Relaxed structures: Pt2AuAg

Biaxial strain was applied to Pt2AuAg in the (001) plane. Positive strain is tensile. Indices refer to the conventional cell of the ordered crystal (P2/m). On the hexagonal axes of the simpler crystal in which Ag and Au aren't told apart, (001) is of the type {0001}. The atoms and the rest of the lattice relaxed, so that the only stress is the imposed one.

Pt2AuAg (P2/m), -1.5% biaxial strain in the (001) plane, relaxed in PBEsol (VASP):
{"group": "P2/m", "cell": {"a": 4.761, "b": 2.743, "c": 5.012, "beta": 108.68}, "sites": [["Ag", "1e", 0.5, 0.5, 0], ["Au", "1a", 0, 0, 0], ["Pt", "1f", 0, 0.5, 0.5], ["Pt", "1g", 0.5, 0, 0.5]]}

Pt2AuAg (P2/m), -0.75% biaxial strain in the (001) plane, relaxed in PBEsol (VASP):
{"group": "P2/m", "cell": {"a": 4.797, "b": 2.764, "c": 4.984, "beta": 108.98}, "sites": [["Ag", "1e", 0.5, 0.5, 0], ["Au", "1a", 0, 0, 0], ["Pt", "1f", 0, 0.5, 0.5], ["Pt", "1g", 0.5, 0, 0.5]]}

Pt2AuAg (P2/m), +0.75% biaxial strain in the (001) plane, relaxed in PBEsol (VASP):
{"group": "P2/m", "cell": {"a": 4.869, "b": 2.806, "c": 4.923, "beta": 109.4}, "sites": [["Ag", "1e", 0.5, 0.5, 0], ["Au", "1a", 0, 0, 0], ["Pt", "1f", 0, 0.5, 0.5], ["Pt", "1g", 0.5, 0, 0.5]]}

Pt2AuAg (P2/m), +1.5% biaxial strain in the (001) plane, relaxed in PBEsol (VASP):
{"group": "P2/m", "cell": {"a": 4.894, "b": 2.827, "c": 4.906, "beta": 109.64}, "sites": [["Ag", "1f", 0, 0.5, 0.5], ["Au", "1a", 0, 0, 0], ["Pt", "1e", 0.5, 0.5, 0], ["Pt", "1g", 0.5, 0, 0.5]]}

Pt2AuAg (P2/m), +1.5% biaxial strain in the (001) plane, other dimensions held, relaxed in PBEsol (VASP):
{"group": "P2/m", "cell": {"a": 4.906, "b": 2.827, "c": 4.961, "beta": 109.44}, "sites": [["Ag", "1e", 0.5, 0.5, 0], ["Au", "1a", 0, 0, 0], ["Pt", "1f", 0, 0.5, 0.5], ["Pt", "1g", 0.5, 0, 0.5]]}
